Relaxed structures: Ti2IrO5

One point defect at a time was put into Ti2IrO5: Ti vacancy (site 1 of 2); Ti vacancy (site 2 of 2). The perfect cell has 48 atoms. Its lattice was held, and the atoms relaxed.

Ti2IrO5 (C2/m), spin-polarized, relaxed in r2SCAN:
{"group": "C2/m", "cell": {"a": 9.805, "b": 3.954, "c": 9.756, "beta": 90.34}, "sites": [["Ir", "4i", 0.1429, 0.5, 0.0616], ["O", "4i", 0.049, 0.5, 0.6236], ["O", "4i", 0.0547, 0.5, 0.8771], ["O", "4i", 0.1801, 0, 0.4304], ["O", "4i", 0.1847, 0, 0.0623], ["O", "4i", 0.2446, 0.5, 0.2581], ["Ti", "4i", 0.1362, 0.5, 0.4426], ["Ti", "4i", 0.1957, 0.5, 0.751]]}

A neutral Ti vacancy (site 1 of 2) in Ti2IrO5 (C2/m), 48-atom cell, spin-polarized, relaxed in r2SCAN:
47
Lattice="-4.9026 -5.931 0.014 -4.9026 5.931 0.014 0.0293 0 -9.7559" pbc="T T T"
O -8.175 0 -9.571
Ir -3.454 -3.979 -9.156
Ir -3.529 0 -9.18
Ir -3.454 3.979 -9.156
O -3.056 -1.971 -9.115
O -3.056 1.971 -9.115
O -5.43 0 -8.671
O -5.374 -3.988 -8.494
O -5.374 3.988 -8.494
Ti -1.862 -1.919 -7.291
O -2.51 0 -7.264
Ti -1.862 1.919 -7.291
O -7.575 -2.242 -7.228
O -7.575 2.242 -7.228
O -5.354 -3.984 -5.973
O -5.261 0 -5.976
O -5.354 3.984 -5.973
Ti -3.397 -4.043 -5.521
O -2.953 -1.862 -5.48
O -8.147 0 -5.474
O -2.953 1.862 -5.48
Ti -3.397 4.043 -5.521
Ti -3.57 0 -5.424
Ti -6.305 0 -4.455
Ti -6.191 -3.963 -4.209
O -6.724 -2.02 -4.163
O -6.724 2.02 -4.163
Ti -6.191 3.963 -4.209
O -1.715 0 -4.047
O -4.392 -3.88 -3.726
O -4.365 0 -3.686
O -4.392 3.88 -3.726
O -7.423 0 -2.608
O -2.359 -1.984 -2.457
O -2.359 1.984 -2.457
Ti -2.981 0 -2.364
Ti -7.874 -1.901 -2.322
Ti -7.874 1.901 -2.322
O -4.39 -3.957 -1.213
O -4.397 0 -1.215
O -4.39 3.957 -1.213
O -1.743 0 -0.657
O -6.687 -1.988 -0.588
Ir -6.357 0 -0.616
O -6.687 1.988 -0.588
Ir -6.286 -3.964 -0.539
Ir -6.286 3.964 -0.539

A neutral Ti vacancy (site 1 of 2) in Ti2IrO5 (C2/m), 48-atom cell, spin-polarized, relaxed in PBEsol:
47
Lattice="-4.7859 -5.8798 0.0619 -4.7859 5.8798 0.0619 0.1239 0 -9.7219" pbc="T T T"
O -7.899 0 -9.473
Ir -3.276 -3.958 -9.081
O -2.903 -1.966 -9.081
O -2.903 1.966 -9.081
Ir -3.276 3.958 -9.081
Ir -3.334 0 -9.039
O -5.232 0 -8.553
O -5.176 -3.976 -8.436
O -5.176 3.976 -8.436
Ti -1.787 -1.9 -7.264
Ti -1.787 1.9 -7.264
O -7.347 -2.186 -7.129
O -2.366 0 -7.125
O -7.347 2.186 -7.129
O -5.175 -3.911 -5.921
O -5.141 0 -5.909
O -5.175 3.911 -5.921
Ti -3.236 -3.994 -5.452
Ti -3.236 3.994 -5.452
O -2.884 -1.869 -5.446
O -7.956 0 -5.377
Ti -3.454 0 -5.356
O -2.884 1.869 -5.446
Ti -6.154 0 -4.381
Ti -6 -3.907 -4.166
Ti -6 3.907 -4.166
O -6.451 -1.984 -4.061
O -6.451 1.984 -4.061
O -1.637 0 -4.036
O -4.222 -3.866 -3.668
O -4.222 3.866 -3.668
O -4.264 0 -3.603
O -2.287 -1.971 -2.476
O -7.195 0 -2.538
O -2.287 1.971 -2.476
Ti -2.849 0 -2.36
Ti -7.611 -1.889 -2.216
Ti -7.611 1.889 -2.216
O -4.27 -3.927 -1.183
O -4.27 3.927 -1.183
O -4.23 0 -1.118
Ir -6.181 0 -0.563
O -1.735 0 -0.583
Ir -6.139 -3.935 -0.513
O -6.488 -1.969 -0.467
O -6.488 1.969 -0.467
Ir -6.139 3.935 -0.513

A neutral Ti vacancy (site 2 of 2) in Ti2IrO5 (C2/m), 48-atom cell, spin-polarized, relaxed in r2SCAN:
47
Lattice="-4.9026 -5.931 0.014 -4.9026 5.931 0.014 0.0293 0 -9.7559" pbc="T T T"
Ir -3.505 -3.965 -9.209
O -8.009 0 -9.205
Ir -3.505 3.965 -9.209
O -3.065 -1.993 -9.095
Ir -3.427 0 -9.105
O -3.065 1.993 -9.095
O -5.418 -3.941 -8.544
O -5.37 0 -8.502
O -5.418 3.941 -8.544
O -7.443 -1.898 -7.318
Ti -1.904 -1.865 -7.3
Ti -6.749 0 -7.294
O -2.246 0 -7.319
O -7.443 1.898 -7.318
Ti -1.904 1.865 -7.3
O -5.323 -3.987 -6.029
O -5.527 0 -5.977
O -5.323 3.987 -6.029
O -2.89 -2.179 -5.612
O -8.026 0 -5.556
O -2.89 2.179 -5.612
Ti -3.495 -3.994 -5.489
Ti -3.495 3.994 -5.489
Ti -6.303 -4.031 -4.276
Ti -6.12 0 -4.254
Ti -6.303 4.031 -4.276
O -6.741 -1.902 -4.126
O -6.741 1.902 -4.126
O -1.627 0 -3.964
O -4.401 -3.924 -3.761
O -4.401 3.924 -3.761
O -4.474 0 -3.541
O -2.428 -1.996 -2.513
Ti -3.024 0 -2.46
O -2.428 1.996 -2.513
Ti -7.934 -1.949 -2.407
O -7.341 0 -2.429
Ti -7.934 1.949 -2.407
O -4.445 -3.934 -1.255
O -4.445 3.934 -1.255
O -4.339 0 -1.108
Ir -6.336 -3.949 -0.576
O -6.718 -1.972 -0.618
O -1.823 0 -0.598
O -6.718 1.972 -0.618
Ir -6.336 3.949 -0.576
Ir -6.289 0 -0.549

A neutral Ti vacancy (site 2 of 2) in Ti2IrO5 (C2/m), 48-atom cell, spin-polarized, relaxed in PBEsol:
47
Lattice="-4.7859 -5.8798 0.0619 -4.7859 5.8798 0.0619 0.1239 0 -9.7219" pbc="T T T"
Ir -3.337 -3.937 -9.115
O -2.917 -1.978 -9.085
O -7.717 0 -9.092
O -2.917 1.978 -9.085
Ir -3.337 3.937 -9.115
Ir -3.243 0 -9.002
O -5.229 -3.917 -8.468
O -5.229 3.917 -8.468
O -5.169 0 -8.426
Ti -1.854 -1.854 -7.268
Ti -1.854 1.854 -7.268
O -7.205 -1.893 -7.179
Ti -6.535 0 -7.17
O -2.145 0 -7.193
O -7.205 1.893 -7.179
O -5.165 -3.947 -5.969
O -5.165 3.947 -5.969
O -5.275 0 -5.914
O -2.839 -2.117 -5.566
O -2.839 2.117 -5.566
O -7.78 0 -5.451
Ti -3.36 -3.955 -5.411
Ti -3.36 3.955 -5.411
Ti -6.149 -3.996 -4.234
Ti -5.913 0 -4.201
Ti -6.149 3.996 -4.234
O -6.499 -1.915 -4.052
O -6.499 1.915 -4.052
O -1.51 0 -3.965
O -4.275 -3.875 -3.688
O -4.275 3.875 -3.688
O -4.299 0 -3.455
O -2.318 -1.987 -2.515
O -2.318 1.987 -2.515
O -7.131 0 -2.404
Ti -2.843 0 -2.394
Ti -7.679 -1.937 -2.335
Ti -7.679 1.937 -2.335
O -4.302 -3.903 -1.204
O -4.302 3.903 -1.204
O -4.2 0 -1.052
Ir -6.179 -3.911 -0.543
O -6.553 -1.952 -0.522
Ir -6.128 0 -0.51
O -1.744 0 -0.522
O -6.553 1.952 -0.522
Ir -6.179 3.911 -0.543
